Crystal record: Hf2NS (Pmm2)

The starting structure is that of TaS (P-6m2), with Ta replaced by Hf and half of the S replaced by N in one ordered arrangement.

How was it computed?
PBE: plane-wave DFT (Quantum ESPRESSO), gave the structure
MACE-MPA-0: machine-learned potential, relaxed for itself
MS2: meta-GGA DFT (VASP), relaxed for itself

Computing times, on virtual CPUs of a shared server
Method | k-points | One run
PBE (Quantum ESPRESSO) | 12×12×7 | 1.8 min on 8 CPUs
MS2 (VASP) | 12×12×7 | not given
MACE-MPA-0 | n/a | under 1 s on 1 CPU
One run is the wall time to compute the 4-atom cell from scratch, at fixed geometry with those k-points, plus any analysis of its bands, orbitals and charges, which differs between methods.

The density of states is a broadened average over interpolated bands, and can be 20% or more from the value at the Fermi level itself. The formation energy's elemental references include the S8 molecule. The Fermi velocity is from interpolated bands, which at times puts it 10 to 20% too low. The k-mesh alone can make changes of about 3% in the density of states, so its trend here is hardly resolved.

Where are the atoms?
{"space_group": "Pmm2 (No. 25)", "abc_angstrom": [3.129, 3.249, 5.811], "angles": [90, 90, 90], "sites": [["N", "1d", 0.5, 0.5, 0.5044], ["S", "1c", 0.5, 0, 0.9916], ["Hf", "1a", 0, 0, 0.6343], ["Hf", "1b", 0, 0.5, 0.203]]}

What does the calculation predict?
Property | PBE | MACE-MPA-0 | MS2
Formation energy (eV/atom) | −1.315 | −1.313 | −1.423
Volume per atom (Å³) | 14.77 | 14.75 | 14.31
Bulk modulus (GPa) | n/a | 184 | n/a
Density of states at E_F (states/eV per atom) | 0.49 | n/a | 0.46
Mean Fermi velocity (10⁵ m/s) | 3.6 | n/a | 3.7

It has no band gap in PBE, and the states at the Fermi level are mainly Hf d. Local-orbital vdW-DF2 in the program SIESTA disagrees on the volume per atom, giving 15.84 Å³.

What is known of its stability?
At 0 K, MACE-MPA-0 finds no imaginary vibration in a supercell of 16 atoms.